Relaxed structures: CrP2Se6

In CrP2Se6, every P atom was replaced by As or Sb. Each began in the structure of CrP2Se6, and the atoms and the lattice relaxed within its symmetry.

CrSb2Se6 (R3), spin-polarized, relaxed in rev-vdW-DF2 (VASP):
{"group": "R3", "cell": {"a": 6.482, "c": 19.209}, "sites": [["Cr", "3a", 0, 0, 0.9937], ["Sb", "3a", 0, 0, 0.633], ["Sb", "3a", 0, 0, 0.8107], ["Se", "9b", 0.0041, 0.3904, 0.5765], ["Se", "9b", 0.013, 0.6724, 0.0559]]}

CrAs2Se6 (R3), held on the lattice of CrP2Se6, spin-polarized, relaxed in r2SCAN+rVV10 (VASP):
{"group": "R3", "cell": {"a": 6.157, "c": 19.949}, "sites": [["As", "3a", 0, 0, 0.607], ["As", "3a", 0, 0, 0.7281], ["Cr", "3a", 0, 0, 0], ["Se", "9b", 0.0188, 0.304, 0.913], ["Se", "9b", 0.0228, 0.7162, 0.0869]]}

CrAs2Se6 (R3), held on the lattice of CrP2Se6, spin-polarized, relaxed in rev-vdW-DF2 (VASP):
{"group": "R3", "cell": {"a": 6.19, "c": 19.562}, "sites": [["As", "3a", 0, 0, 0.6057], ["As", "3a", 0, 0, 0.7302], ["Cr", "3a", 0, 0, 0.0004], ["Se", "9b", 0.0223, 0.2976, 0.9114], ["Se", "9b", 0.0294, 0.7262, 0.0881]]}
